Relaxed structures from a DFT study of interstitial Al in HfO2 (P21/c)

They can include metastable forms and reference structures, such as a clean host or a free molecule. Learned potentials proposed many of the starting structures, and made any amorphous part.

A periodic cell (AlHf48O96, charge -1), relaxed in r2SCAN:
145
Lattice="-4.249 10.3634 -5.2171 -4.249 -10.3634 -5.2171 -6.8419 0 10.4537" pbc="T T T"
Hf -7.869 0.198 -8.872
O -8.776 -1.349 -7.673
O -6.85 -4.303 -7.034
O -6.93 0.873 -7.029
Hf -10.304 -0.208 -6.693
Hf -8.028 -2.805 -6.31
Hf -8.057 2.384 -6.29
O -6.318 -1.71 -6.047
O -6.321 3.461 -6.02
O -4.497 1.25 -5.352
O -4.487 -3.923 -5.35
O -9.608 1.254 -5.303
O -4.521 6.375 -5.317
O -4.719 -9.036 -5.244
O -9.116 -1.252 -5.119
O -4.162 8.961 -5.055
O -7.29 -3.446 -4.416
O -7.272 1.731 -4.419
O -7.335 6.874 -4.421
Hf -5.614 -7.526 -4.098
Hf -10.667 -2.382 -4.131
Hf -5.559 -2.372 -4.149
Hf -5.558 2.813 -4.131
Hf -5.657 7.957 -4.095
Hf -8.468 -4.96 -3.693
Hf -3.344 -4.96 -3.699
Hf -8.42 0.21 -3.728
Hf -3.333 0.21 -3.68
Hf -8.489 5.386 -3.678
Hf -3.332 5.404 -3.702
O -6.762 -6.017 -3.398
O -11.793 -0.87 -3.393
O -6.699 -0.85 -3.444
O -6.757 4.302 -3.403
O -10.047 -3.867 -2.723
O -4.923 -3.844 -2.735
O -4.902 1.336 -2.731
O -9.947 1.351 -2.748
O -4.915 6.504 -2.722
O -5.071 -8.965 -2.638
O -9.404 -1.397 -2.566
O -4.428 -6.494 -2.481
O -4.42 -1.338 -2.502
O -4.435 3.848 -2.491
O -9.56 3.861 -2.481
O -7.713 -4.345 -1.806
O -2.613 -4.314 -1.809
O -7.691 0.851 -1.808
O -2.591 0.883 -1.795
O -7.717 6.064 -1.801
O -12.668 0.874 -1.73
Hf -10.854 -0.196 -1.55
Hf -6.007 -5.402 -1.511
Hf -5.983 -0.226 -1.522
Hf -5.986 4.98 -1.527
Hf -8.861 -2.836 -1.107
Hf -3.799 -2.811 -1.093
Hf -8.817 2.408 -1.109
Hf -3.775 2.374 -1.076
Hf -8.917 7.552 -1.073
O -7.185 -6.916 -0.787
O -7.117 -1.765 -0.834
O -12.366 -1.722 -0.841
O -2.119 -1.719 -0.801
O -7.14 3.491 -0.783
O -2.092 3.502 -0.79
O -7.202 8.634 -0.785
O -10.468 -3.919 -0.115
O -5.368 -3.942 -0.112
O -5.36 1.257 -0.119
O -10.312 1.403 -0.149
O -5.348 6.451 -0.12
O -9.757 -1.326 0.04
Al -12.784 0.001 0.016
O -9.988 -6.439 0.146
O -4.877 -6.45 0.133
O -4.865 -1.255 0.132
O -4.857 3.944 0.125
O -9.954 3.99 0.114
O -8.156 -8.652 0.843
O -13.255 -3.463 0.808
O -8.133 -3.501 0.803
O -8.106 1.722 0.815
O -3.108 1.767 0.847
O -8.153 6.904 0.816
O -13.199 1.722 0.872
Hf -11.496 -2.318 1.023
Hf -6.446 -7.556 1.106
Hf -6.45 -2.372 1.089
Hf -6.426 2.813 1.106
Hf -11.492 2.854 1.086
Hf -9.339 -4.959 1.547
Hf -9.377 0.222 1.474
Hf -4.243 0.227 1.535
Hf -9.321 5.418 1.539
O -7.625 -6.059 1.83
O -12.898 -0.873 1.762
O -7.633 -0.881 1.808
O -2.534 -0.849 1.821
O -12.713 4.329 1.812
O -7.611 4.317 1.821
O -10.891 -3.822 2.491
O -5.791 -3.846 2.505
O -10.93 1.345 2.489
O -5.806 1.34 2.516
O -10.914 6.518 2.514
O -10.484 -1.306 2.688
O -5.323 -1.334 2.744
O -10.403 3.847 2.735
O -5.302 3.846 2.749
O -10.425 -6.54 2.758
O -10.386 9.021 2.76
O -8.596 -4.295 3.431
O -8.614 0.863 3.397
O -8.604 6.036 3.438
O -3.528 0.851 3.457
Hf -11.977 -5.403 3.703
Hf -6.893 -5.402 3.716
Hf -12.033 -0.176 3.679
Hf -6.892 -0.208 3.694
Hf -11.995 4.947 3.711
Hf -6.882 4.962 3.713
Hf -9.783 -2.788 4.129
Hf -9.758 2.364 4.143
Hf -9.822 -8.044 4.227
Hf -4.666 2.373 4.162
Hf -9.825 7.511 4.164
O -8.062 -6.899 4.441
O -8.061 -1.702 4.432
O -8.034 3.441 4.435
O -6.236 -3.899 5.116
O -6.222 1.248 5.138
O -10.846 -1.247 5.329
O -10.849 -6.443 5.365
O -5.729 -1.248 5.365
O -10.832 3.9 5.351
O -9.034 -3.44 6.032
O -9.006 1.702 6.035
Hf -7.31 -2.362 6.324
Hf -7.285 2.789 6.337
Hf -5.034 0.178 6.788
O -8.473 4.296 7.036
O -8.454 -0.862 7.071
O -6.584 1.308 7.778
Hf -7.689 -0.22 8.993

A periodic cell (AlHf48O96, atomic moments summing to 0.7 μB), relaxed in r2SCAN:
145
Lattice="-4.249 10.3634 -5.2171 -4.249 -10.3634 -5.2171 -6.8419 0 10.4537" pbc="T T T"
Hf -7.868 0.206 -8.876
O -8.761 -1.339 -7.674
O -6.926 0.871 -7.051
O -6.873 -4.308 -7.022
Hf -10.318 -0.214 -6.689
Hf -8.046 -2.806 -6.299
Hf -8.072 2.381 -6.285
O -6.323 -1.711 -6.074
O -6.339 3.452 -6.012
O -4.505 -3.926 -5.335
O -4.511 1.246 -5.347
O -9.621 1.251 -5.301
O -4.529 6.372 -5.308
O -4.743 -9.031 -5.221
O -9.133 -1.257 -5.109
O -4.158 8.949 -5.035
O -7.307 -3.438 -4.41
O -7.287 1.719 -4.419
O -7.353 6.872 -4.411
Hf -5.641 -7.522 -4.082
Hf -10.689 -2.393 -4.128
Hf -5.571 -2.372 -4.144
Hf -5.579 2.807 -4.12
Hf -5.672 7.953 -4.086
Hf -3.367 -4.961 -3.684
Hf -8.494 -4.947 -3.677
Hf -8.43 0.206 -3.725
Hf -3.345 0.204 -3.662
Hf -8.502 5.38 -3.669
Hf -3.369 5.385 -3.681
O -6.788 -6.002 -3.385
O -11.814 -0.867 -3.406
O -6.718 -0.854 -3.434
O -6.773 4.298 -3.394
O -10.08 -3.857 -2.694
O -4.944 -3.841 -2.724
O -4.922 1.332 -2.72
O -9.966 1.356 -2.744
O -4.939 6.505 -2.705
O -5.063 -8.975 -2.639
O -4.456 -6.496 -2.471
O -9.426 -1.398 -2.542
O -4.44 -1.34 -2.489
O -4.452 3.843 -2.48
O -9.577 3.854 -2.467
O -7.748 -4.318 -1.783
O -2.633 -4.319 -1.797
O -7.724 0.849 -1.793
O -12.698 0.89 -1.767
O -2.605 0.879 -1.779
O -7.739 6.051 -1.787
Hf -10.881 -0.18 -1.612
Hf -6.029 -5.392 -1.502
Hf -6.005 -0.224 -1.512
Hf -6.009 4.971 -1.514
Hf -8.894 -2.818 -1.067
Hf -3.808 -2.808 -1.083
Hf -8.855 2.4 -1.078
Hf -3.795 2.366 -1.065
Hf -8.93 7.544 -1.064
O -7.203 -6.906 -0.783
O -12.391 -1.677 -0.795
O -7.176 -1.734 -0.796
O -2.119 -1.723 -0.79
O -7.169 3.476 -0.776
O -2.117 3.498 -0.772
O -7.212 8.621 -0.787
O -10.498 -3.919 -0.09
O -5.394 -3.932 -0.102
Al -12.914 -0.014 -0.119
O -10.369 1.327 -0.114
O -5.382 1.253 -0.108
O -10.497 6.448 -0.087
O -5.371 6.448 -0.103
O -4.895 -6.447 0.139
O -9.941 -1.281 0.102
O -4.889 -1.259 0.137
O -4.882 3.945 0.136
O -9.977 3.96 0.13
O -10.005 -6.44 0.152
O -8.169 -8.65 0.836
O -13.277 -3.468 0.831
O -8.173 -3.477 0.83
O -13.211 1.702 0.835
O -8.126 1.726 0.833
O -8.175 6.9 0.829
O -3.131 1.769 0.864
Hf -6.462 -7.554 1.105
Hf -11.533 -2.416 1.091
Hf -6.456 -2.381 1.103
Hf -11.521 2.841 1.097
Hf -6.431 2.817 1.115
Hf -9.329 0.23 1.519
Hf -4.254 0.222 1.544
Hf -9.347 -4.976 1.562
O -12.774 -0.789 1.649
Hf -9.343 5.408 1.551
O -7.636 -6.056 1.833
O -7.635 -0.878 1.826
O -2.543 -0.854 1.831
O -12.742 4.309 1.825
O -7.631 4.313 1.833
O -10.919 -3.851 2.514
O -5.809 -3.852 2.515
O -10.914 1.334 2.491
O -5.818 1.338 2.525
O -10.934 6.51 2.528
O -10.493 -1.335 2.71
O -10.425 3.845 2.749
O -10.448 -6.534 2.763
O -5.335 -1.34 2.753
O -5.32 3.851 2.755
O -10.389 9.014 2.769
O -8.617 -4.305 3.444
O -8.613 0.859 3.426
O -3.537 0.849 3.463
O -8.617 6.044 3.45
Hf -12.009 -5.409 3.725
Hf -6.907 -5.406 3.727
Hf -12.024 -0.169 3.681
Hf -6.89 -0.216 3.721
Hf -12.018 4.939 3.722
Hf -6.898 4.958 3.721
Hf -9.86 -8.022 4.223
Hf -9.791 -2.794 4.158
Hf -9.774 2.367 4.159
Hf -4.677 2.374 4.162
Hf -9.849 7.5 4.167
O -8.079 -6.904 4.445
O -8.07 -1.71 4.445
O -8.055 3.444 4.446
O -6.234 1.248 5.147
O -10.859 -1.246 5.344
O -10.873 -6.443 5.375
O -5.746 -1.254 5.37
O -10.854 3.894 5.363
O -9.028 1.704 6.048
O -9.047 -3.446 6.05
Hf -7.327 -2.368 6.339
Hf -7.313 2.792 6.346
Hf -5.065 0.19 6.771
O -8.462 -0.863 7.083
O -8.498 4.296 7.05
O -6.612 1.312 7.776
Hf -7.69 -0.213 9.006

A periodic cell (AlHf48O96, charge +2, atomic moments summing to 0.7 μB), relaxed in r2SCAN:
145
Lattice="-4.249 10.3634 -5.2171 -4.249 -10.3634 -5.2171 -6.8419 0 10.4537" pbc="T T T"
Hf -7.809 0.188 -8.843
O -8.722 -1.356 -7.712
O -6.852 -4.307 -7.046
O -6.904 0.849 -7.015
Hf -10.293 -0.212 -6.722
Hf -8.02 -2.806 -6.32
Hf -8.034 2.395 -6.307
O -6.293 -1.729 -6.101
O -6.301 3.462 -6.042
O -4.551 -9.074 -5.316
O -4.483 -3.927 -5.349
O -9.593 1.252 -5.318
O -4.486 1.26 -5.336
O -4.459 6.439 -5.344
O -9.109 -1.256 -5.146
O -7.289 -3.452 -4.428
O -7.269 1.749 -4.423
O -7.311 6.885 -4.428
Hf -10.65 -2.445 -4.202
Hf -5.554 -2.385 -4.165
Hf -5.598 -7.556 -4.141
Hf -5.546 2.823 -4.141
Hf -5.622 7.97 -4.133
Hf -8.381 0.215 -3.771
Hf -8.456 -4.984 -3.706
Hf -3.359 -4.955 -3.699
Hf -3.346 0.215 -3.696
Hf -8.47 5.386 -3.703
Hf -3.334 5.409 -3.712
O -6.693 -0.846 -3.474
O -6.747 -6.05 -3.424
O -11.831 -0.926 -3.409
O -6.742 4.311 -3.427
O -5.027 -8.983 -2.683
O -10.028 -3.878 -2.731
O -4.926 -3.848 -2.741
O -10.001 1.307 -2.721
O -4.916 1.341 -2.728
O -4.918 6.504 -2.74
O -9.415 -1.422 -2.598
O -4.417 -6.506 -2.514
O -4.427 -1.339 -2.511
O -9.553 3.827 -2.501
O -4.421 3.857 -2.507
O -7.713 -4.364 -1.812
O -2.612 -4.306 -1.815
O -7.739 0.829 -1.817
O -2.608 0.877 -1.809
O -7.721 6.037 -1.813
Hf -10.847 -0.304 -1.748
O -12.794 0.833 -1.671
Hf -5.991 4.971 -1.555
Hf -5.992 -5.416 -1.531
Hf -5.989 -0.225 -1.536
Hf -8.832 -2.86 -1.087
Hf -3.801 -2.81 -1.101
Hf -8.838 2.402 -1.11
Hf -3.795 2.373 -1.091
Hf -8.908 7.533 -1.092
O -7.182 -6.926 -0.798
O -7.14 -1.756 -0.835
O -2.097 -1.722 -0.816
O -7.176 3.431 -0.843
O -2.084 3.475 -0.818
O -7.187 8.617 -0.82
O -12.304 -1.475 -0.7
O -10.47 -3.925 -0.11
O -5.361 -3.94 -0.124
O -5.385 1.249 -0.121
O -10.463 6.411 -0.099
O -5.34 6.429 -0.137
O -10.786 1.013 -0.023
O -9.976 -6.441 0.119
O -4.868 -6.449 0.105
O -9.886 -1.324 0.054
O -4.865 -1.258 0.114
Al -12.581 0.232 0.087
O -9.977 3.876 0.113
O -4.905 3.915 0.112
O -8.13 -3.495 0.796
O -13.233 -3.404 0.813
O -8.262 1.718 0.765
O -3.077 1.732 0.805
O -13.25 1.755 0.849
O -8.135 6.874 0.783
O -8.148 -8.674 0.85
Hf -6.441 -7.562 1.071
Hf -11.464 -2.432 1.092
Hf -6.42 -2.388 1.083
Hf -6.451 2.79 1.088
Hf -11.526 2.888 1.142
Hf -9.31 -4.981 1.532
Hf -4.231 0.214 1.52
Hf -9.322 5.415 1.539
Hf -9.328 0.171 1.554
O -12.634 -0.706 1.686
O -7.614 -6.073 1.815
O -7.612 -0.886 1.801
O -2.504 -0.852 1.8
O -12.716 4.345 1.816
O -7.63 4.292 1.806
O -10.879 -3.853 2.504
O -5.785 -3.863 2.494
O -5.818 1.328 2.489
O -10.893 1.375 2.531
O -10.886 6.541 2.518
O -10.42 -6.505 2.728
O -10.432 -1.34 2.705
O -5.309 -1.348 2.73
O -5.309 3.825 2.717
O -10.401 3.885 2.741
O -10.392 9.048 2.762
O -8.579 -4.315 3.418
O -3.519 0.846 3.436
O -8.588 0.855 3.413
O -8.546 6.129 3.412
Hf -11.999 -5.392 3.7
Hf -6.875 -5.411 3.695
Hf -11.986 -0.169 3.712
Hf -6.862 -0.225 3.703
Hf -11.987 4.983 3.716
Hf -6.862 4.96 3.686
Hf -9.823 -7.916 4.14
Hf -9.749 -2.81 4.148
Hf -9.752 2.379 4.145
Hf -4.662 2.367 4.144
Hf -9.783 7.573 4.157
O -8.059 -6.898 4.435
O -8.034 -1.726 4.421
O -8.037 3.463 4.413
O -6.214 1.243 5.124
O -10.845 -6.44 5.334
O -10.838 -1.246 5.324
O -10.832 3.933 5.342
O -5.722 -1.263 5.361
O -10.93 9.054 5.36
O -9.021 -3.449 6.032
O -9.009 1.719 6.028
Hf -7.306 -2.372 6.318
Hf -7.3 2.806 6.302
Hf -5.088 0.192 6.765
O -8.455 -0.859 7.041
O -8.462 4.328 7.014
O -6.597 1.347 7.742
Hf -7.751 -0.22 8.946

A periodic cell (AlHf24O48, charge -1), relaxed in r2SCAN:
73
Lattice="5.9776 -5.1817 -5.2301 5.9776 5.1817 -5.2301 3.3847 0 10.4407" pbc="T T T"
O 8.523 0.863 -7.072
Hf 10.223 -0.312 -6.78
Hf 7.368 -2.863 -6.33
O 9.2 -2.027 -6.275
Hf 7.357 2.356 -6.35
O 10.787 1.329 -5.368
O 6.287 3.893 -5.164
O 6.207 -1.324 -5.132
O 8.051 -3.403 -4.424
Al 9.329 0.315 -4.395
O 8.168 1.749 -4.381
Hf 9.887 -2.325 -4.273
Hf 6.749 0.113 -3.675
Hf 11.984 0.07 -3.733
O 8.529 -0.959 -3.307
O 10.253 1.228 -2.867
O 5.333 -3.903 -2.743
O 5.248 1.321 -2.732
O 5.884 3.793 -2.603
O 5.781 -1.417 -2.5
O 10.946 -1.365 -2.441
O 7.635 -4.363 -1.807
O 2.464 0.726 -1.792
O 7.603 0.762 -1.815
O 12.712 0.811 -1.849
Hf 4.26 -0.216 -1.545
Hf 9.324 -0.31 -1.445
Hf 6.501 2.342 -1.16
Hf 6.448 -2.876 -1.088
O 8.295 3.363 -0.905
O 8.153 -1.794 -0.772
O 3.097 -1.729 -0.818
O 10.04 1.202 -0.157
O 4.949 1.22 -0.13
O 5.691 3.827 -0.018
O 10.466 -1.322 0.142
O 5.443 -1.223 0.084
O 7.168 -3.53 0.793
O 7.278 1.661 0.755
O 12.311 1.686 0.769
Hf 8.962 2.765 1.039
Hf 8.889 -2.447 1.095
Hf 3.885 -2.209 1.075
Hf 0.931 0.221 1.49
Hf 6.083 0.236 1.506
Hf 11.152 0.167 1.513
O 12.873 -0.892 1.736
O 7.763 -0.92 1.814
O 2.699 -0.761 1.755
O 7.773 4.22 1.791
O 9.565 -3.9 2.474
O 4.524 1.324 2.476
O 9.58 1.286 2.463
O 4.98 -1.373 2.712
O 10.081 -1.375 2.732
O 10.082 3.794 2.686
O 6.821 0.849 3.407
Hf 8.517 -0.26 3.694
Hf 3.394 -0.22 3.683
Hf 8.497 4.914 3.661
Hf 5.619 -2.852 4.111
Hf 5.605 2.327 4.129
O 7.312 -1.775 4.391
O 7.326 3.424 4.4
O 9.123 -3.981 5.077
O 4.029 1.219 5.097
O 9.191 1.228 5.088
O 4.56 -1.289 5.318
O 6.352 1.678 6.023
Hf 8.056 -2.45 6.289
Hf 8.084 2.79 6.279
Hf 5.188 0.168 6.73
O 6.916 -0.895 6.984

A periodic cell (AlHf24O48, charge +2, atomic moments summing to 0.7 μB), relaxed in r2SCAN:
73
Lattice="5.9776 -5.1817 -5.2301 5.9776 5.1817 -5.2301 3.3847 0 10.4407" pbc="T T T"
Hf 10.488 -0.297 -6.991
O 8.538 0.835 -6.907
Hf 7.296 -2.772 -6.3
Hf 7.27 2.453 -6.331
O 9.039 -1.476 -5.941
O 10.554 1.02 -5.263
O 11.452 -1.321 -5.178
O 6.256 3.934 -5.155
O 6.152 -1.305 -5.096
Al 8.757 0.232 -5.149
O 8.103 -3.372 -4.415
O 8.081 1.756 -4.385
Hf 9.884 -2.425 -4.137
Hf 12.004 0.18 -3.686
O 8.708 -0.711 -3.553
Hf 6.693 0.175 -3.625
O 5.357 -3.868 -2.743
O 5.225 1.368 -2.677
O 10.425 1.361 -2.698
O 5.957 3.785 -2.612
O 5.759 -1.364 -2.485
O 10.913 -1.334 -2.524
O 7.607 -4.355 -1.811
O 7.596 0.788 -1.791
O 2.505 0.928 -1.78
O 12.735 0.87 -1.827
Hf 14.453 -0.196 -1.551
Hf 4.189 -0.211 -1.502
Hf 9.368 -0.172 -1.528
Hf 6.514 -2.779 -1.111
Hf 6.509 2.333 -1.075
O 8.204 -1.767 -0.904
O 3.041 -1.715 -0.79
O 8.229 3.407 -0.847
O 4.884 1.236 -0.078
O 9.995 1.239 -0.1
O 5.381 -1.305 0.109
O 10.463 -1.257 0.119
O 7.095 -3.445 0.76
O 7.221 1.703 0.808
O 12.298 1.684 0.824
Hf 8.904 -2.395 1.07
Hf 3.842 -2.309 1.133
Hf 8.93 2.806 1.077
Hf 0.998 0.24 1.461
Hf 6.05 0.199 1.543
Hf 11.12 0.184 1.537
O 7.762 -0.885 1.793
O 12.877 -0.904 1.795
O 2.696 -0.799 1.772
O 7.755 4.328 1.775
O 9.547 -3.819 2.486
O 4.473 1.335 2.522
O 9.618 1.346 2.51
O 4.959 -1.321 2.739
O 10.07 -1.323 2.736
O 10.052 3.873 2.706
O 6.78 0.869 3.409
Hf 3.381 -0.212 3.719
Hf 8.478 -0.225 3.707
Hf 5.578 -2.808 4.148
Hf 5.596 2.368 4.14
O 7.282 -1.728 4.418
O 7.304 3.469 4.391
O 9.171 -3.922 5.091
O 3.999 1.257 5.116
O 9.089 1.279 5.11
O 4.518 -1.252 5.347
O 6.322 1.723 6.008
Hf 8.068 2.763 6.243
Hf 7.999 -2.382 6.3
Hf 5.149 0.233 6.747
O 6.863 -0.852 7.04

A periodic cell (AlHf24O48, charge +3), relaxed in HSE06:
73
Lattice="5.9776 -5.1817 -5.2301 5.9776 5.1817 -5.2301 3.3847 0 10.4407" pbc="T T T"
O 8.481 0.925 -7.007
Hf 10.132 -0.227 -6.707
Hf 7.258 -2.736 -6.343
Hf 7.312 2.423 -6.312
O 9.003 -1.743 -5.997
O 10.859 1.232 -5.304
O 6.25 -1.234 -5.166
O 11.337 -1.32 -5.11
O 6.248 3.976 -5.094
O 8.039 -3.555 -4.423
O 8.111 1.802 -4.424
Hf 9.816 -2.325 -4.09
Hf 9.882 2.745 -4.14
Hf 6.982 0.246 -3.779
Hf 12.029 0.191 -3.687
Hf 6.641 -4.981 -3.559
O 8.654 -0.84 -3.453
O 5.229 -3.821 -2.666
O 5.358 1.328 -2.748
O 10.445 1.325 -2.71
O 5.947 -1.413 -2.626
O 10.931 -1.33 -2.495
O 5.762 3.843 -2.473
O 7.586 -4.389 -1.793
Hf 4.528 -0.291 -1.783
O 7.595 0.815 -1.815
O 12.749 0.862 -1.816
O 2.514 0.792 -1.636
Hf 9.357 -0.211 -1.508
Hf 14.454 -0.21 -1.537
Hf 6.522 2.398 -1.101
Hf 6.509 -2.833 -1.047
O 8.205 3.417 -0.913
O 8.231 -1.778 -0.84
O 3.076 -1.471 -0.719
O 9.978 1.258 -0.113
O 5.466 -1.317 0.047
O 4.591 1.023 -0.039
O 10.501 -1.25 0.109
Al 2.882 0.215 0.089
O 7.216 -3.473 0.818
O 7.096 1.74 0.763
O 12.295 1.732 0.777
Hf 8.93 -2.374 1.079
Hf 8.909 2.787 1.068
Hf 6.035 0.176 1.546
Hf 11.128 0.23 1.512
O 2.681 -0.705 1.636
O 7.759 -0.847 1.779
O 12.857 -0.845 1.816
O 7.762 4.3 1.791
O 9.609 -3.834 2.511
O 4.442 1.354 2.529
O 9.556 1.362 2.487
O 4.902 -1.337 2.695
O 10.054 -1.309 2.698
O 10.063 3.856 2.719
O 6.751 0.865 3.41
Hf 3.393 -0.166 3.7
Hf 8.483 -0.179 3.675
Hf 5.585 -2.811 4.134
Hf 5.588 2.38 4.154
O 7.308 -1.716 4.378
O 7.325 3.446 4.422
O 9.109 -3.906 5.133
O 4.031 1.24 5.13
O 9.179 1.297 5.09
O 4.486 -1.25 5.34
O 6.327 1.71 6.08
Hf 8.043 -2.4 6.219
Hf 8.014 2.808 6.289
Hf 5.138 0.186 6.766
O 6.902 -0.886 7.015

A periodic cell (AlHf24O48, charge +2, net moment 1 μB), relaxed in HSE06:
73
Lattice="5.9776 -5.1817 -5.2301 5.9776 5.1817 -5.2301 3.3847 0 10.4407" pbc="T T T"
O 8.483 0.928 -7.01
Hf 10.168 -0.21 -6.732
Hf 7.273 -2.731 -6.33
Hf 7.296 2.413 -6.3
O 9.021 -1.718 -6.018
O 10.863 1.239 -5.307
O 6.254 -1.248 -5.157
O 11.359 -1.305 -5.124
O 6.15 3.874 -5.099
O 8.084 -3.43 -4.385
O 8.101 1.813 -4.416
Hf 9.821 -2.311 -4.098
Hf 9.882 2.759 -4.137
Hf 6.975 0.239 -3.771
Hf 12.028 0.199 -3.688
Hf 6.695 -5.01 -3.628
O 8.676 -0.799 -3.458
O 5.225 -3.811 -2.674
O 5.359 1.314 -2.741
O 10.451 1.335 -2.707
O 5.957 -1.398 -2.616
O 10.935 -1.321 -2.493
O 5.755 3.816 -2.487
O 7.596 -4.396 -1.792
Hf 4.51 -0.296 -1.757
O 7.604 0.825 -1.812
O 12.758 0.87 -1.823
O 2.565 0.833 -1.676
Hf 9.358 -0.211 -1.511
Hf 14.457 -0.223 -1.523
Hf 6.51 -2.849 -1.078
Hf 6.512 2.404 -1.113
O 8.205 3.412 -0.905
O 8.23 -1.776 -0.847
O 3.058 -1.47 -0.709
O 9.979 1.257 -0.111
O 5.468 -1.32 0.047
O 4.575 1.02 -0.031
O 10.494 -1.252 0.116
Al 2.777 0.233 0.081
O 7.22 -3.477 0.807
O 7.092 1.739 0.759
O 12.299 1.724 0.778
Hf 8.93 -2.378 1.079
Hf 8.903 2.786 1.07
Hf 6.024 0.178 1.543
Hf 11.127 0.232 1.518
O 2.733 -0.707 1.674
O 7.755 -0.853 1.776
O 12.842 -0.852 1.812
O 7.763 4.299 1.794
O 9.622 -3.838 2.512
O 4.451 1.361 2.533
O 9.549 1.362 2.49
O 4.932 -1.335 2.704
O 10.05 -1.31 2.705
O 10.067 3.858 2.732
O 6.756 0.869 3.401
Hf 3.39 -0.17 3.702
Hf 8.475 -0.194 3.68
Hf 5.595 -2.811 4.14
Hf 5.579 2.375 4.149
O 7.304 -1.712 4.392
O 7.282 3.454 4.42
O 9.093 -3.902 5.11
O 4.02 1.239 5.133
O 9.172 1.259 5.094
O 4.484 -1.257 5.347
O 6.32 1.684 6.054
Hf 8.068 -2.419 6.243
Hf 7.999 2.798 6.301
Hf 5.144 0.181 6.766
O 6.899 -0.905 7.029

A periodic cell (AlHf24O48, charge +1), relaxed in HSE06:
73
Lattice="5.9776 -5.1817 -5.2301 5.9776 5.1817 -5.2301 3.3847 0 10.4407" pbc="T T T"
O 8.503 0.823 -6.978
Hf 10.267 -0.284 -6.766
Hf 7.318 -2.823 -6.31
Hf 7.317 2.37 -6.335
O 9.131 -1.917 -6.201
O 10.792 1.369 -5.358
O 11.632 -1.331 -5.211
O 6.205 -1.262 -5.098
O 6.253 3.916 -5.147
O 8.05 -3.412 -4.419
O 8.123 1.62 -4.415
Hf 9.836 -2.331 -4.27
Al 9.378 0.376 -4.331
Hf 12.048 0.126 -3.726
Hf 6.66 0.175 -3.628
O 8.451 -0.867 -3.387
O 10.257 1.242 -2.897
O 5.325 -3.854 -2.722
O 5.235 1.347 -2.71
O 5.855 3.814 -2.58
O 5.75 -1.34 -2.472
O 10.858 -1.321 -2.502
O 7.616 -4.325 -1.8
O 2.444 0.799 -1.785
O 7.591 0.813 -1.817
O 12.686 0.846 -1.837
Hf 4.187 -0.18 -1.502
Hf 14.469 -0.227 -1.542
Hf 9.306 -0.25 -1.441
Hf 6.445 -2.828 -1.084
Hf 6.507 2.379 -1.129
O 8.272 3.413 -0.864
O 3.041 -1.698 -0.768
O 8.146 -1.742 -0.779
O 10.025 1.233 -0.147
O 4.914 1.274 -0.112
O 10.456 -1.277 0.138
O 5.39 -1.19 0.119
O 7.158 -3.483 0.798
O 7.271 1.691 0.771
O 12.281 1.733 0.822
Hf 8.891 -2.402 1.109
Hf 3.865 -2.174 1.097
Hf 8.96 2.789 1.057
Hf 0.901 0.242 1.511
Hf 11.144 0.181 1.546
Hf 6.068 0.28 1.527
O 7.74 -0.887 1.831
O 12.867 -0.855 1.775
O 2.639 -0.8 1.792
O 7.771 4.271 1.804
O 9.54 -3.865 2.495
O 9.588 1.321 2.499
O 4.488 1.351 2.49
O 4.955 -1.356 2.728
O 10.053 -1.347 2.739
O 10.063 3.822 2.708
O 6.79 0.886 3.425
Hf 3.378 -0.184 3.701
Hf 8.486 -0.224 3.698
Hf 5.572 2.373 4.131
Hf 5.617 -2.803 4.155
O 7.308 -1.742 4.422
O 7.29 3.472 4.405
O 9.106 -3.939 5.11
O 4.004 1.256 5.114
O 9.148 1.266 5.128
O 4.541 -1.252 5.332
O 6.315 1.727 6.025
Hf 8.025 -2.404 6.319
Hf 8.032 2.828 6.275
Hf 5.16 0.209 6.742
O 6.892 -0.852 7.021

A periodic cell (AlHf24O48, net moment 1 μB), relaxed in HSE06:
73
Lattice="5.9776 -5.1817 -5.2301 5.9776 5.1817 -5.2301 3.3847 0 10.4407" pbc="T T T"
O 8.427 0.839 -6.998
Hf 10.153 -0.216 -6.704
Hf 7.234 -2.851 -6.254
Hf 7.245 2.329 -6.309
O 9.008 -1.739 -6.024
O 10.844 1.277 -5.308
O 6.232 -1.294 -5.132
O 11.37 -1.215 -5.112
O 6.088 3.762 -5.048
O 8.128 -3.485 -4.416
O 8.079 1.737 -4.428
Hf 9.83 -2.348 -4.162
Hf 9.825 2.774 -4.162
Hf 6.937 0.194 -3.755
Hf 6.629 -4.977 -3.676
Hf 12.042 0.214 -3.667
O 8.659 -0.845 -3.449
O 5.409 1.355 -2.773
O 10.443 1.339 -2.724
O 5.175 -3.803 -2.643
O 5.942 -1.388 -2.566
O 10.932 -1.336 -2.506
O 5.734 3.855 -2.461
O 7.581 -4.332 -1.859
O 7.633 0.847 -1.818
O 2.675 0.91 -1.797
O 12.761 0.881 -1.795
Hf 4.485 -0.169 -1.627
Hf 9.35 -0.223 -1.53
Hf 14.522 -0.216 -1.474
Hf 6.463 -2.822 -1.087
Hf 6.511 2.409 -1.109
O 8.214 3.483 -0.855
O 2.99 -1.672 -0.83
O 8.199 -1.748 -0.824
Al 2.443 -0.013 -0.156
O 5.002 1.334 -0.138
O 9.98 1.251 -0.131
O 5.433 -1.277 0.075
O 10.483 -1.26 0.108
O 7.219 -3.484 0.792
O 7.241 1.741 0.791
O 12.222 1.774 0.837
Hf 8.93 -2.389 1.075
Hf 8.936 2.82 1.078
Hf 6.041 0.23 1.489
Hf 11.108 0.213 1.521
O 2.588 -0.786 1.621
O 7.727 -0.888 1.779
O 12.829 -0.849 1.811
O 7.782 4.317 1.83
O 9.608 -3.874 2.52
O 4.45 1.335 2.461
O 9.536 1.334 2.485
O 10.022 -1.364 2.712
O 4.877 -1.328 2.683
O 10.09 3.831 2.732
O 6.752 0.865 3.379
Hf 3.353 -0.161 3.648
Hf 8.462 -0.246 3.679
Hf 5.577 -2.808 4.139
Hf 5.589 2.373 4.116
O 7.262 -1.694 4.422
O 7.27 3.456 4.416
O 3.991 1.247 5.085
O 9.119 1.185 5.093
O 8.89 -3.863 5.195
O 4.513 -1.235 5.326
O 6.281 1.693 6.003
Hf 8.009 -2.367 6.327
Hf 7.962 2.778 6.336
Hf 5.163 0.179 6.748
O 6.914 -0.82 7.028
